Crystal record: CoCdZn2O4 (Pm)

CoCdZn2O4 was built from MgCdZn2O4 (Pm; itself made from CdZnO2 by substitution) by replacing Mg by Co.

How was it computed?
Structure relaxed by PBE in the program VASP. Relaxed separately: the machine-learned potential MACE-MPA-0.

Computing times, on virtual CPUs of a shared server
Method | k-points | One run
PBE (VASP) | 7×11×7 | 3.4 min on 6 CPUs
MACE-MPA-0 | n/a | under 1 s on 1 CPU
One run is the wall time to compute the 8-atom cell from scratch, at fixed geometry with those k-points, plus any analysis of its bands, orbitals and charges, which differs between methods.

The density of states is a broadened average over interpolated bands, and can be 20% or more from the value at the Fermi level itself. The orbitals' densities at the program's own Fermi level add up to more than the PBE density of states. Two such values in three are over 10% too low, and some by half. PBE often misses the gap of magnetic compounds like this one. The spins were started parallel, and another order may lie lower.

Where are the atoms?
The crystal is monoclinic (Pm). Its primitive cell in POSCAR format:
CoCdZn2O4
1.0
5.4436 0 -0.0322
0 3.3452 0
-0.0344 0 5.8634
O Co Zn Cd
4 1 2 1
Direct
0.1314 0 0.3373
0.6352 0 0.0317
0.0834 0.5 0.8314
0.6284 0.5 0.4712
0.4996 0 0.3336
0.9996 0 0.0096
0 0.5 0.4929
0.4945 0.5 0.8256

What does the calculation predict?
Property | Method and value
Formation energy (eV/atom) | PBE gives −1.105
Spin moment per atom (μB) | PBE gives 0.38
Volume per atom (Å³) | PBE gives 13.35, MACE-MPA-0 gives 13.39
Bulk modulus (GPa) | MACE-MPA-0 gives 115
Density of states at E_F (states/eV per atom) | PBE gives 0.17

It has no band gap in PBE, and the states at the Fermi level are mainly Co d.

What is known of its stability?
At 0 K, MACE-MPA-0 finds no imaginary vibration in a supercell of 32 atoms.